Relaxed structures: KF

Films of KF with (110) faces were cut to different thicknesses. Each has the bulk's composition, and bare surfaces. The in-plane lattice was held at the bulk's, and all atoms relaxed.

KF (Pm-3m), relaxed in HSE06 (VASP):
{"group": "Pm-3m", "cell": {"a": 3.226}, "sites": [["F", "1b", 0.5, 0.5, 0.5], ["K", "1a", 0, 0, 0]]}

KF (Pm-3m), relaxed in PBEsol (ABINIT):
{"group": "Pm-3m", "cell": {"a": 3.184}, "sites": [["F", "1b", 0.5, 0.5, 0.5], ["K", "1a", 0, 0, 0]]}

KF (Pm-3m), relaxed in WC (SIESTA):
{"group": "Pm-3m", "cell": {"a": 3.185}, "sites": [["F", "1b", 0.5, 0.5, 0.5], ["K", "1a", 0, 0, 0]]}

The (110) surface of KF (Pm-3m), 6.7 Å film, relaxed in HSE06 (VASP):
6
Lattice="3.2257 0 0 0 4.5618 0 0 0 17.4854" pbc="T T F"
F 1.613 0 6.514
K 0 2.281 6.49
K 0 0 8.743
F 1.613 2.281 8.743
F 1.613 0 10.971
K 0 2.281 10.995

The (110) surface of KF (Pm-3m), 6.7 Å film, relaxed in PBEsol (ABINIT):
6
Lattice="3.1842 0 0 0 4.5031 0 0 0 17.4854" pbc="T T F"
F 1.592 0 6.547
K 0 2.252 6.522
K 0 0 8.743
F 1.592 2.252 8.743
F 1.592 0 10.938
K 0 2.252 10.963

The (110) surface of KF (Pm-3m), 6.7 Å film, relaxed in r2SCAN (VASP):
6
Lattice="3.1787 0 0 0 4.4954 0 0 0 17.4854" pbc="T T F"
F 1.589 0 6.535
K 0 2.248 6.511
K 0 0 8.743
F 1.589 2.248 8.743
F 1.589 0 10.95
K 0 2.248 10.974

The (110) surface of KF (Pm-3m), 6.7 Å film, relaxed in WC (SIESTA):
6
Lattice="3.186 0 0 0 4.5057 0 0 0 17.4854" pbc="T T F"
K 0 2.253 6.528
F 1.593 0 6.551
K 0 0 8.743
F 1.593 2.253 8.743
F 1.593 0 10.934
K 0 2.253 10.957

The (110) surface of KF (Pm-3m), 9.0 Å film, relaxed in HSE06 (VASP):
8
Lattice="3.2257 0 0 0 4.5618 0 0 0 19.7281" pbc="T T F"
F 1.613 0 6.5
K 0 2.281 6.469
K 0 0 8.72
F 1.613 2.281 8.702
F 1.613 0 11.026
K 0 2.281 11.008
F 1.613 2.281 13.228
K 0 0 13.259

The (110) surface of KF (Pm-3m), 9.0 Å film, relaxed in PBEsol (ABINIT):
8
Lattice="3.1842 0 0 0 4.5031 0 0 0 19.7281" pbc="T T F"
K 0 2.252 6.518
F 1.592 0 6.552
K 0 0 8.738
F 1.592 2.252 8.717
F 1.592 0 11.011
K 0 2.252 10.99
K 0 0 13.21
F 1.592 2.252 13.176

The (110) surface of KF (Pm-3m), 9.0 Å film, relaxed in r2SCAN (VASP):
8
Lattice="3.1787 0 0 0 4.4954 0 0 0 19.7281" pbc="T T F"
F 1.589 0 6.535
K 0 2.248 6.503
K 0 0 8.736
F 1.589 2.248 8.716
F 1.589 0 11.012
K 0 2.248 10.992
K 0 0 13.225
F 1.589 2.248 13.193

The (110) surface of KF (Pm-3m), 9.0 Å film, relaxed in WC (SIESTA):
8
Lattice="3.186 0 0 0 4.5057 0 0 0 19.7281" pbc="T T F"
K 0 2.253 6.522
F 1.593 0 6.555
K 0 0 8.737
F 1.593 2.253 8.714
F 1.593 0 11.014
K 0 2.253 10.991
K 0 0 13.207
F 1.593 2.253 13.173

The (110) surface of KF (Pm-3m), 11.2 Å film, relaxed in HSE06 (VASP):
10
Lattice="3.2257 0 0 0 4.5618 0 0 0 21.9708" pbc="T T F"
K 0 2.281 6.444
F 1.613 0 6.472
K 0 0 8.696
F 1.613 2.281 8.685
F 1.613 0 10.985
K 0 2.281 10.985
K 0 0 13.274
F 1.613 2.281 13.286
F 1.613 0 15.499
K 0 2.281 15.527

The (110) surface of KF (Pm-3m), 11.2 Å film, relaxed in PBEsol (ABINIT):
10
Lattice="3.1842 0 0 0 4.5031 0 0 0 21.9708" pbc="T T F"
F 1.592 0 6.539
K 0 2.252 6.509
K 0 0 8.73
F 1.592 2.252 8.715
F 1.592 0 10.985
K 0 2.252 10.985
K 0 0 13.241
F 1.592 2.252 13.256
F 1.592 0 15.432
K 0 2.252 15.462

The (110) surface of KF (Pm-3m), 11.2 Å film, relaxed in r2SCAN (VASP):
10
Lattice="3.1787 0 0 0 4.4954 0 0 0 21.9708" pbc="T T F"
F 1.589 0 6.53
K 0 2.248 6.5
K 0 0 8.731
F 1.589 2.248 8.717
F 1.589 0 10.985
K 0 2.248 10.985
K 0 0 13.24
F 1.589 2.248 13.254
F 1.589 0 15.441
K 0 2.248 15.471

The (110) surface of KF (Pm-3m), 11.2 Å film, relaxed in WC (SIESTA):
10
Lattice="3.186 0 0 0 4.5057 0 0 0 21.9708" pbc="T T F"
F 1.593 0 6.547
K 0 2.253 6.517
K 0 0 8.73
F 1.593 2.253 8.715
F 1.593 0 10.985
K 0 2.253 10.985
K 0 0 13.241
F 1.593 2.253 13.256
F 1.593 0 15.424
K 0 2.253 15.454

The (110) surface of KF (Pm-3m), 13.5 Å film, relaxed in HSE06 (VASP):
12
Lattice="3.2257 0 0 0 4.5618 0 0 0 24.2135" pbc="T T F"
K 0 2.281 6.426
F 1.613 0 6.456
K 0 0 8.678
F 1.613 2.281 8.663
F 1.613 0 10.97
K 0 2.281 10.964
K 0 0 13.25
F 1.613 2.281 13.243
K 0 2.281 15.536
F 1.613 0 15.55
K 0 0 17.788
F 1.613 2.281 17.757

The (110) surface of KF (Pm-3m), 13.5 Å film, relaxed in PBEsol (ABINIT):
12
Lattice="3.1842 0 0 0 4.5031 0 0 0 24.2135" pbc="T T F"
F 1.592 0 6.529
K 0 2.252 6.5
K 0 0 8.721
F 1.592 2.252 8.706
F 1.592 0 10.983
K 0 2.252 10.978
K 0 0 13.236
F 1.592 2.252 13.23
F 1.592 0 15.508
K 0 2.252 15.492
K 0 0 17.714
F 1.592 2.252 17.685

The (110) surface of KF (Pm-3m), 13.5 Å film, relaxed in r2SCAN (VASP):
12
Lattice="3.1787 0 0 0 4.4954 0 0 0 24.2135" pbc="T T F"
F 1.589 0 6.52
K 0 2.248 6.489
K 0 0 8.721
F 1.589 2.248 8.707
F 1.589 0 10.983
K 0 2.248 10.977
K 0 0 13.237
F 1.589 2.248 13.23
F 1.589 0 15.507
K 0 2.248 15.492
K 0 0 17.724
F 1.589 2.248 17.693

The (110) surface of KF (Pm-3m), 13.5 Å film, relaxed in WC (SIESTA):
12
Lattice="3.186 0 0 0 4.5057 0 0 0 24.2135" pbc="T T F"
F 1.593 0 6.543
K 0 2.253 6.512
K 0 0 8.727
F 1.593 2.253 8.709
F 1.593 0 10.987
K 0 2.253 10.98
K 0 0 13.234
F 1.593 2.253 13.227
F 1.593 0 15.504
K 0 2.253 15.487
K 0 0 17.701
F 1.593 2.253 17.67
